Relaxed structures: In2Ga2SeTe3

Hydrostatic pressure was applied to In2Ga2SeTe3. The atoms and the lattice relaxed at each pressure.

In2Ga2SeTe3 (Pmm2), unstable to distortion according to a learned potential, relaxed in PBEsol (VASP):
{"group": "Pmm2", "cell": {"a": 4.151, "b": 5.959, "c": 8.359}, "sites": [["Ga", "1a", 0, 0, 0.4833], ["Ga", "1d", 0.5, 0.5, 0.2524], ["In", "1a", 0, 0, 0.0203], ["In", "1d", 0.5, 0.5, 0.7469], ["Se", "1c", 0.5, 0, 0.2581], ["Te", "1b", 0, 0.5, 0.0099], ["Te", "1b", 0, 0.5, 0.4873], ["Te", "1c", 0.5, 0, 0.7418]]}

In2Ga2SeTe3 (Pmm2), at 1.5 GPa, relaxed in PBEsol (VASP):
{"group": "Pmm2", "cell": {"a": 4.113, "b": 5.903, "c": 8.291}, "sites": [["Ga", "1a", 0, 0, 0.4831], ["Ga", "1d", 0.5, 0.5, 0.2526], ["In", "1a", 0, 0, 0.0195], ["In", "1d", 0.5, 0.5, 0.7472], ["Se", "1c", 0.5, 0, 0.2591], ["Te", "1b", 0, 0.5, 0.0106], ["Te", "1b", 0, 0.5, 0.4871], ["Te", "1c", 0.5, 0, 0.7408]]}

In2Ga2SeTe3 (Pmm2), at 3 GPa, relaxed in PBEsol (VASP):
{"group": "Pmm2", "cell": {"a": 4.078, "b": 5.858, "c": 8.233}, "sites": [["Ga", "1a", 0, 0, 0.4832], ["Ga", "1d", 0.5, 0.5, 0.2527], ["In", "1a", 0, 0, 0.0188], ["In", "1d", 0.5, 0.5, 0.7475], ["Se", "1c", 0.5, 0, 0.2596], ["Te", "1b", 0, 0.5, 0.011], ["Te", "1b", 0, 0.5, 0.487], ["Te", "1c", 0.5, 0, 0.7402]]}

In2Ga2SeTe3 (Pmm2), at 4.5 GPa, relaxed in PBEsol (VASP):
{"group": "Pmm2", "cell": {"a": 4.047, "b": 5.815, "c": 8.184}, "sites": [["Ga", "1a", 0, 0, 0.4834], ["Ga", "1d", 0.5, 0.5, 0.2526], ["In", "1a", 0, 0, 0.0185], ["In", "1d", 0.5, 0.5, 0.7476], ["Se", "1c", 0.5, 0, 0.2601], ["Te", "1b", 0, 0.5, 0.0113], ["Te", "1b", 0, 0.5, 0.4867], ["Te", "1c", 0.5, 0, 0.7397]]}
